Relaxed structures: Ba2ZrO4

In Ba2ZrO4, one Zr atom in 5 was replaced by Sr or Ag. All runs used one cell of 35 atoms, in which the atoms and the lattice relaxed.

Sr substituting for Zr in Ba2ZrO4 (I4/mmm), 1 in 5, spin-polarized, relaxed in r2SCAN:
{"group": "I4/m", "cell": {"a": 9.613, "c": 13.352}, "sites": [["Ba", "4e", 0, 0, 0.3583], ["Ba", "16i", 0.0948, 0.3026, 0.145], ["O", "4c", 0, 0.5, 0], ["O", "4e", 0, 0, 0.176], ["O", "8h", 0.1036, 0.8059, 0.5], ["O", "8h", 0.1086, 0.7813, 0], ["O", "16i", 0.0813, 0.306, 0.3413], ["Sr", "2a", 0, 0, 0], ["Zr", "8h", 0.0969, 0.2975, 0.5]]}

Sr substituting for Zr in Ba2ZrO4 (I4/mmm), 1 in 5, spin-polarized, relaxed in PBEsol (doubtful):
{"group": "I4/m", "cell": {"a": 9.554, "c": 13.18}, "sites": [["Ba", "4e", 0, 0, 0.3578], ["Ba", "16i", 0.0949, 0.6974, 0.1446], ["O", "4c", 0, 0.5, 0], ["O", "4e", 0, 0, 0.1766], ["O", "8h", 0.1037, 0.1942, 0.5], ["O", "8h", 0.1085, 0.2184, 0], ["O", "16i", 0.0802, 0.6953, 0.3401], ["Sr", "2a", 0, 0, 0], ["Zr", "8h", 0.0954, 0.7017, 0.5]]}

Sr substituting for Zr in Ba2ZrO4 (I4/mmm), 1 in 5, spin-polarized, relaxed in r2SCAN+rVV10:
{"group": "I4/m", "cell": {"a": 9.57, "c": 13.309}, "sites": [["Ba", "4e", 0, 0, 0.3583], ["Ba", "16i", 0.0958, 0.3017, 0.145], ["O", "4c", 0, 0.5, 0], ["O", "4e", 0, 0, 0.1758], ["O", "8h", 0.1034, 0.8056, 0.5], ["O", "8h", 0.1086, 0.7818, 0], ["O", "16i", 0.0825, 0.3052, 0.3408], ["Sr", "2a", 0, 0, 0], ["Zr", "8h", 0.0966, 0.2978, 0.5]]}

Ag substituting for Zr in Ba2ZrO4 (I4/mmm), 1 in 5, spin-polarized, relaxed in r2SCAN:
{"group": "I4/m", "cell": {"a": 9.379, "c": 13.37}, "sites": [["Ag", "2a", 0, 0, 0], ["Ba", "4e", 0, 0, 0.3518], ["Ba", "16i", 0.0987, 0.7031, 0.1456], ["O", "4c", 0, 0.5, 0], ["O", "4e", 0, 0, 0.1534], ["O", "8h", 0.0983, 0.1987, 0.5], ["O", "8h", 0.1024, 0.2022, 0], ["O", "16i", 0.0986, 0.7036, 0.3418], ["Zr", "8h", 0.0994, 0.7005, 0.5]]}

Ag substituting for Zr in Ba2ZrO4 (I4/mmm), 1 in 5, spin-polarized, relaxed in PBEsol:
{"group": "I4/m", "cell": {"a": 9.32, "c": 13.22}, "sites": [["Ag", "2a", 0, 0, 0], ["Ba", "4e", 0, 0, 0.3515], ["Ba", "16i", 0.0989, 0.7029, 0.1453], ["O", "4c", 0, 0.5, 0], ["O", "4e", 0, 0, 0.1545], ["O", "8h", 0.0981, 0.1987, 0.5], ["O", "8h", 0.1024, 0.202, 0], ["O", "16i", 0.0984, 0.7039, 0.3407], ["Zr", "8h", 0.0997, 0.7005, 0.5]]}

Ag substituting for Zr in Ba2ZrO4 (I4/mmm), 1 in 5, spin-polarized, relaxed in r2SCAN+rVV10:
{"group": "I4/m", "cell": {"a": 9.341, "c": 13.322}, "sites": [["Ag", "2a", 0, 0, 0], ["Ba", "4e", 0, 0, 0.3514], ["Ba", "16i", 0.0986, 0.703, 0.1457], ["O", "4c", 0, 0.5, 0], ["O", "4e", 0, 0, 0.1538], ["O", "8h", 0.0983, 0.1987, 0.5], ["O", "8h", 0.1023, 0.2018, 0], ["O", "16i", 0.0986, 0.7035, 0.3414], ["Zr", "8h", 0.0997, 0.7005, 0.5]]}
